Relaxed structures: Ag2GaBO4

In Ag2GaBO4, a fraction x of the Ag atoms was replaced by Na. Every composition used one cell of 8 atoms with 2 of these sites, and the atoms and the lattice relaxed.

Ag2GaBO4 (I-4), relaxed in BLYP (Quantum ESPRESSO):
{"group": "I-4", "cell": {"a": 4.984, "c": 7.78}, "sites": [["Ag", "2a", 0, 0, 0], ["Ag", "2d", 0, 0.5, 0.75], ["B", "2c", 0, 0.5, 0.25], ["Ga", "2b", 0, 0, 0.5], ["O", "8g", 0.1261, 0.2844, 0.3604]]}

Ag2GaBO4 (I-4), relaxed in HSE03 (VASP):
{"group": "I-4", "cell": {"a": 4.896, "c": 7.559}, "sites": [["Ag", "2a", 0, 0, 0], ["Ag", "2d", 0, 0.5, 0.75], ["B", "2c", 0, 0.5, 0.25], ["Ga", "2b", 0, 0, 0.5], ["O", "8g", 0.1269, 0.284, 0.3611]]}

NaAgGaBO4 (I-4), relaxed in BLYP (Quantum ESPRESSO):
{"group": "I-4", "cell": {"a": 4.944, "c": 7.634}, "sites": [["Ag", "2d", 0, 0.5, 0.75], ["B", "2c", 0, 0.5, 0.25], ["Ga", "2b", 0, 0, 0.5], ["Na", "2a", 0, 0, 0], ["O", "8g", 0.1363, 0.2882, 0.3627]]}

NaAgGaBO4 (I-4), relaxed in HSE06 (VASP):
{"group": "I-4", "cell": {"a": 4.868, "c": 7.414}, "sites": [["Ag", "2d", 0, 0.5, 0.75], ["B", "2c", 0, 0.5, 0.25], ["Ga", "2b", 0, 0, 0.5], ["Na", "2a", 0, 0, 0], ["O", "8g", 0.1359, 0.2871, 0.3631]]}

NaAgGaBO4 (I-4), relaxed in HSE03 (VASP):
{"group": "I-4", "cell": {"a": 4.87, "c": 7.421}, "sites": [["Ag", "2d", 0, 0.5, 0.75], ["B", "2c", 0, 0.5, 0.25], ["Ga", "2b", 0, 0, 0.5], ["Na", "2a", 0, 0, 0], ["O", "8g", 0.1359, 0.2871, 0.3631]]}

Na2GaBO4 (I-4), relaxed in BLYP (Quantum ESPRESSO):
{"group": "I-4", "cell": {"a": 4.969, "c": 7.295}, "sites": [["B", "2c", 0, 0.5, 0.25], ["Ga", "2b", 0, 0, 0.5], ["Na", "2a", 0, 0, 0], ["Na", "2d", 0, 0.5, 0.75], ["O", "8g", 0.1424, 0.2877, 0.3632]]}

Na2GaBO4 (I-4), relaxed in r2SCAN (VASP):
{"group": "I-4", "cell": {"a": 4.934, "c": 6.961}, "sites": [["B", "2c", 0, 0.5, 0.25], ["Ga", "2b", 0, 0, 0.5], ["Na", "2a", 0, 0, 0], ["Na", "2d", 0, 0.5, 0.75], ["O", "8g", 0.144, 0.2887, 0.3653]]}

Na2GaBO4 (I-4), relaxed in HSE06 (VASP):
{"group": "I-4", "cell": {"a": 4.915, "c": 7.073}, "sites": [["B", "2c", 0, 0.5, 0.25], ["Ga", "2b", 0, 0, 0.5], ["Na", "2a", 0, 0, 0], ["Na", "2d", 0, 0.5, 0.75], ["O", "8g", 0.1405, 0.2874, 0.3644]]}

Na2GaBO4 (I-4), relaxed in HSE03 (VASP):
{"group": "I-4", "cell": {"a": 4.916, "c": 7.08}, "sites": [["B", "2c", 0, 0.5, 0.25], ["Ga", "2b", 0, 0, 0.5], ["Na", "2a", 0, 0, 0], ["Na", "2d", 0, 0.5, 0.75], ["O", "8g", 0.1405, 0.2875, 0.3644]]}
